Relaxed structures: Nb4AuSiC2

One point defect at a time was put into Nb4AuSiC2: C vacancy; Si-on-C antisite; Si vacancy. The perfect cell has 32 atoms. Its lattice was held, and the atoms relaxed.

Nb4AuSiC2 (P-6m2), relaxed in r2SCAN+SOC:
{"group": "P-6m2", "cell": {"a": 3.219, "c": 12.907}, "sites": [["Au", "1a", 0, 0, 0], ["C", "2i", "2/3", "1/3", 0.2592], ["Nb", "2g", 0, 0, 0.3534], ["Nb", "2h", "1/3", "2/3", 0.1715], ["Si", "1d", "1/3", "2/3", 0.5]]}

A neutral C vacancy in Nb4AuSiC2 (P-6m2), 32-atom cell, relaxed in r2SCAN:
{"group": "P3m1", "cell": {"a": 6.44, "c": 12.919}, "sites": [["Au", "1c", "2/3", "1/3", 0.9999], ["Au", "3d", 0.1648, 0.3296, 0.0011], ["C", "1a", 0, 0, 0.7408], ["C", "3d", 0.0002, 0.5001, 0.7413], ["C", "3d", 0.5001, 0.0003, 0.2582], ["Nb", "1b", "1/3", "2/3", 0.1714], ["Nb", "1b", "1/3", "2/3", 0.8302], ["Nb", "1c", "2/3", "1/3", 0.3525], ["Nb", "1c", "2/3", "1/3", 0.6477], ["Nb", "3d", 0.1666, 0.3332, 0.6477], ["Nb", "3d", 0.1695, 0.3391, 0.3532], ["Nb", "3d", 0.3276, 0.1638, 0.1713], ["Nb", "3d", 0.333, 0.1665, 0.8286], ["Si", "1b", "1/3", "2/3", 0.4962], ["Si", "3d", 0.3271, 0.1635, 0.4994]]}

A neutral C vacancy in Nb4AuSiC2 (P-6m2), 32-atom cell, relaxed in PBEsol:
{"group": "P3m1", "cell": {"a": 6.342, "c": 13.024}, "sites": [["Au", "1c", "2/3", "1/3", 0.9997], ["Au", "3d", 0.1654, 0.3308, 0.001], ["C", "1a", 0, 0, 0.7415], ["C", "3d", 0.0001, 0.5001, 0.2576], ["C", "3d", 0.0002, 0.5001, 0.7418], ["Nb", "1b", "1/3", "2/3", 0.1704], ["Nb", "1b", "1/3", "2/3", 0.8306], ["Nb", "1c", "2/3", "1/3", 0.3504], ["Nb", "1c", "2/3", "1/3", 0.6495], ["Nb", "3d", 0.1667, 0.3333, 0.6493], ["Nb", "3d", 0.1693, 0.3386, 0.3521], ["Nb", "3d", 0.3274, 0.1637, 0.17], ["Nb", "3d", 0.3329, 0.1665, 0.8297], ["Si", "1b", "1/3", "2/3", 0.4963], ["Si", "3d", 0.3278, 0.1639, 0.4995]]}

A neutral C vacancy in Nb4AuSiC2 (P-6m2), 32-atom cell, relaxed in r2SCAN+SOC:
{"group": "P3m1", "cell": {"a": 6.439, "c": 12.907}, "sites": [["Au", "1c", "2/3", "1/3", 0.9998], ["Au", "3d", 0.1645, 0.3289, 0.0011], ["C", "1a", 0, 0, 0.7411], ["C", "3d", 0.0001, 0.5001, 0.7416], ["C", "3d", 0.5, 0.0001, 0.2579], ["Nb", "1b", "1/3", "2/3", 0.1707], ["Nb", "1b", "1/3", "2/3", 0.8309], ["Nb", "1c", "2/3", "1/3", 0.3524], ["Nb", "1c", "2/3", "1/3", 0.6478], ["Nb", "3d", 0.1666, 0.3332, 0.6479], ["Nb", "3d", 0.1695, 0.3391, 0.3531], ["Nb", "3d", 0.3285, 0.1642, 0.1706], ["Nb", "3d", 0.333, 0.1665, 0.8291], ["Si", "1b", "1/3", "2/3", 0.4961], ["Si", "3d", 0.327, 0.1635, 0.4995]]}

A neutral Si-on-C antisite in Nb4AuSiC2 (P-6m2), 32-atom cell, relaxed in r2SCAN:
{"group": "P3m1", "cell": {"a": 6.44, "c": 12.919}, "sites": [["Au", "1c", "2/3", "1/3", 0.9883], ["Au", "3d", 0.1694, 0.3389, 0.9995], ["C", "1a", 0, 0, 0.7397], ["C", "3d", 0.0006, 0.5003, 0.2612], ["C", "3d", 0.0011, 0.5005, 0.7406], ["Nb", "1b", "1/3", "2/3", 0.1742], ["Nb", "1b", "1/3", "2/3", 0.8281], ["Nb", "1c", "2/3", "1/3", 0.355], ["Nb", "1c", "2/3", "1/3", 0.648], ["Nb", "3d", 0.1664, 0.3328, 0.6465], ["Nb", "3d", 0.1739, 0.3478, 0.362], ["Nb", "3d", 0.3306, 0.1653, 0.8269], ["Nb", "3d", 0.3619, 0.1809, 0.1638], ["Si", "1a", 0, 0, 0.2553], ["Si", "1b", "1/3", "2/3", 0.5035], ["Si", "3d", 0.3364, 0.1682, 0.5022]]}

A neutral Si-on-C antisite in Nb4AuSiC2 (P-6m2), 32-atom cell, relaxed in PBEsol:
{"group": "P3m1", "cell": {"a": 6.342, "c": 13.024}, "sites": [["Au", "1a", 0, 0, 0.9884], ["Au", "3d", 0.5031, 0.0061, 0.9994], ["C", "1b", "1/3", "2/3", 0.7403], ["C", "3d", 0.3345, 0.1672, 0.2606], ["C", "3d", 0.3351, 0.1675, 0.7415], ["Nb", "1a", 0, 0, 0.3513], ["Nb", "1a", 0, 0, 0.6511], ["Nb", "1c", "2/3", "1/3", 0.1733], ["Nb", "1c", "2/3", "1/3", 0.8292], ["Nb", "3d", 0.0004, 0.5002, 0.6484], ["Nb", "3d", 0.1521, 0.3042, 0.1623], ["Nb", "3d", 0.1681, 0.3362, 0.8283], ["Nb", "3d", 0.5077, 0.0155, 0.3601], ["Si", "1b", "1/3", "2/3", 0.2543], ["Si", "1c", "2/3", "1/3", 0.5038], ["Si", "3d", 0.1629, 0.3258, 0.5022]]}

A neutral Si-on-C antisite in Nb4AuSiC2 (P-6m2), 32-atom cell, relaxed in r2SCAN+SOC:
{"group": "P3m1", "cell": {"a": 6.439, "c": 12.907}, "sites": [["Au", "1c", "2/3", "1/3", 0.9886], ["Au", "3d", 0.1699, 0.3397, 0.9994], ["C", "1a", 0, 0, 0.74], ["C", "3d", 0.0004, 0.5002, 0.2608], ["C", "3d", 0.0009, 0.5005, 0.7409], ["Nb", "1b", "1/3", "2/3", 0.1737], ["Nb", "1b", "1/3", "2/3", 0.8284], ["Nb", "1c", "2/3", "1/3", 0.3546], ["Nb", "1c", "2/3", "1/3", 0.6483], ["Nb", "3d", 0.1664, 0.3327, 0.6467], ["Nb", "3d", 0.174, 0.3481, 0.3617], ["Nb", "3d", 0.3306, 0.1653, 0.8276], ["Nb", "3d", 0.3613, 0.1806, 0.1632], ["Si", "1a", 0, 0, 0.2553], ["Si", "1b", "1/3", "2/3", 0.5036], ["Si", "3d", 0.3365, 0.1683, 0.5022]]}

A neutral Si vacancy in Nb4AuSiC2 (P-6m2), 32-atom cell, relaxed in r2SCAN:
{"group": "P-6m2", "cell": {"a": 6.44, "c": 12.919}, "sites": [["Au", "1c", "1/3", "2/3", 0], ["Au", "3j", 0.3315, 0.1658, 0], ["C", "2i", "2/3", "1/3", 0.2611], ["C", "6n", 0.1682, 0.3364, 0.26], ["Nb", "2g", 0, 0, 0.1724], ["Nb", "2h", "1/3", "2/3", 0.3564], ["Nb", "6n", 0.334, 0.167, 0.3513], ["Nb", "6n", 0.5001, 0.0002, 0.1709], ["Si", "3k", 0.5089, 0.0179, 0.5]]}

A neutral Si vacancy in Nb4AuSiC2 (P-6m2), 32-atom cell, relaxed in PBEsol:
{"group": "P-6m2", "cell": {"a": 6.342, "c": 13.024}, "sites": [["Au", "1c", "1/3", "2/3", 0], ["Au", "3j", 0.3331, 0.1665, 0], ["C", "2i", "2/3", "1/3", 0.261], ["C", "6n", 0.1678, 0.3355, 0.2595], ["Nb", "2g", 0, 0, 0.1711], ["Nb", "2h", "1/3", "2/3", 0.3548], ["Nb", "6n", 0.3332, 0.1666, 0.3506], ["Nb", "6n", 0.5002, 0.0003, 0.1705], ["Si", "3k", 0.5093, 0.0185, 0.5]]}

A neutral Si vacancy in Nb4AuSiC2 (P-6m2), 32-atom cell, relaxed in r2SCAN+SOC:
{"group": "P-6m2", "cell": {"a": 6.439, "c": 12.907}, "sites": [["Au", "1c", "1/3", "2/3", 0], ["Au", "3j", 0.3313, 0.1656, 0], ["C", "2i", "2/3", "1/3", 0.2608], ["C", "6n", 0.1682, 0.3364, 0.2597], ["Nb", "2g", 0, 0, 0.1718], ["Nb", "2h", "1/3", "2/3", 0.3562], ["Nb", "6n", 0.334, 0.167, 0.3512], ["Nb", "6n", 0.5001, 0.0003, 0.1703], ["Si", "3k", 0.509, 0.018, 0.5]]}
